Relaxed structures: Ca2CoWO6

In Ca2CoWO6, the spins of the Co atoms were started parallel, alternating in sign from one plane of Co to the next, or absent. The atoms, the lattice and the sizes of the moments relaxed in each state.

Ca2CoWO6 (P21/c), spins ferromagnetic, relaxed in r2SCAN (VASP):
{"group": "P2_1/c", "cell": {"a": 5.402, "b": 5.581, "c": 9.388, "beta": 124.76}, "sites": [["Ca", "4e", 0.2335, 0.5554, 0.2473], ["Co", "2a", 0, 0, 0], ["O", "4e", 0.1674, 0.6947, 0.9565], ["O", "4e", 0.2598, 0.2165, 0.9493], ["O", "4e", 0.3495, 0.529, 0.7588], ["W", "2d", 0.5, 0, 0.5]]}

Ca2CoWO6 (P21/c), spins ferromagnetic, relaxed in PBEsol (VASP):
{"group": "P2_1/c", "cell": {"a": 5.367, "b": 5.543, "c": 9.287, "beta": 124.85}, "sites": [["Ca", "4e", 0.2342, 0.5547, 0.2476], ["Co", "2a", 0, 0, 0], ["O", "4e", 0.166, 0.6968, 0.9564], ["O", "4e", 0.2591, 0.2139, 0.9518], ["O", "4e", 0.3439, 0.5258, 0.7551], ["W", "2d", 0.5, 0, 0.5]]}

Ca2CoWO6 (started in P21/c), spins alternating (001) planes, relaxed in PBEsol (VASP):
{"group": "P-1", "cell": {"a": 5.37, "b": 5.541, "c": 7.643, "alpha": 90.0, "beta": 90.64, "gamma": 90.02}, "sites": [["Ca", "2i", 0.0145, 0.4438, 0.2466], ["Ca", "2i", 0.4853, 0.9438, 0.2534], ["Co", "1a", 0, 0, 0], ["Co", "1h", 0.5, 0.5, 0.5], ["O", "2i", 0.0922, 0.9724, 0.744], ["O", "2i", 0.1919, 0.7143, 0.4497], ["O", "2i", 0.2098, 0.6965, 0.0446], ["O", "2i", 0.2902, 0.1968, 0.4554], ["O", "2i", 0.308, 0.214, 0.0503], ["O", "2i", 0.4078, 0.4722, 0.756], ["W", "1b", 0, 0, 0.5], ["W", "1e", 0.5, 0.5, 0]]}

Ca2CoWO6 (P21/c), no spin, relaxed in r2SCAN (VASP):
{"group": "P2_1/c", "cell": {"a": 5.346, "b": 5.468, "c": 9.266, "beta": 124.9}, "sites": [["Ca", "4e", 0.2372, 0.5477, 0.2482], ["Co", "2a", 0, 0, 0], ["O", "4e", 0.1685, 0.7048, 0.9588], ["O", "4e", 0.2558, 0.2108, 0.9571], ["O", "4e", 0.3337, 0.5217, 0.7522], ["W", "2d", 0.5, 0, 0.5]]}

Ca2CoWO6 (P21/c), no spin, relaxed in PBEsol (VASP):
{"group": "P2_1/c", "cell": {"a": 5.311, "b": 5.44, "c": 9.202, "beta": 124.86}, "sites": [["Ca", "4e", 0.2365, 0.5489, 0.248], ["Co", "2a", 0, 0, 0], ["O", "4e", 0.1665, 0.7058, 0.9587], ["O", "4e", 0.2544, 0.2098, 0.9568], ["O", "4e", 0.3328, 0.5216, 0.7507], ["W", "2d", 0.5, 0, 0.5]]}
